Relaxed structures: SiO2

In SiO2, one Si atom in 9 was replaced by Al, Sb or Bi. All runs used one cell of 27 atoms, in which the atoms and the lattice relaxed.

Sb substituting for Si in SiO2 (R32), 1 in 9, spin-polarized, relaxed in PBE (VASP):
27
Lattice="0.0693 0.1422 7.8196 8.4431 0.251 0.0765 -4.0214 6.9305 0.0856" pbc="T T T"
O 2.997 4.731 0.383
Si -0.776 6.163 1.239
Si -0.726 3.169 1.284
O 0.9 3.373 1.337
O -1.416 4.658 1.297
O 0.852 6.024 1.365
Si 1.826 4.717 1.514
O 2.614 0.15 2.344
O -1.209 2.298 2.56
O 2.486 4.761 3
O 4.888 5.628 3.659
O 6.797 0.296 3.981
Si 7.516 1.764 4.031
Si 3.3 5.672 4.076
O 0.689 1.345 4.213
Sb -2.141 6.727 4.195
O 3.459 0.698 4.999
O 6.894 2.684 5.222
O 3.034 5.073 5.569
Si 3.637 1.203 6.545
O 2.914 2.662 6.737
Si 6.171 2.729 6.677
O 5.188 4.047 6.768
Si 3.546 4.168 6.815
O 5.236 1.395 6.865
O -1.051 7.04 7.643
O -1.121 2.542 7.746

Bi substituting for Si in SiO2 (R32), 1 in 9, spin-polarized, relaxed in PBE (VASP):
27
Lattice="0 -0.3101 7.9029 8.9231 0 0 -4.4616 6.527 -0.2713" pbc="T T T"
O 2.748 4.121 -0.166
O 3.357 0 0
O 0.634 2.967 1.021
Si 1.755 4.166 1.118
O 0.966 5.606 1.134
Si -0.996 2.974 1.235
Si -0.635 5.944 1.163
O -1.446 4.539 1.49
O -1.423 2.072 2.512
O 2.6 4.007 2.498
O 3.372 0.502 2.562
O 5.014 4.704 3.376
Si 3.402 4.809 3.669
Bi 1.891 -0.155 3.951
O 7.385 -0.155 3.951
Si -1.06 1.408 3.962
O 0.552 1.513 4.255
O 7.062 2.21 5.133
O 3.039 4.145 5.12
O -1.089 5.715 5.069
O 3.016 1.678 6.142
Si 3.465 3.243 6.397
Si 3.827 0.273 6.468
O 5.427 0.611 6.497
Si 6.217 2.051 6.513
O 5.096 3.249 6.611
O 7.209 2.095 7.797
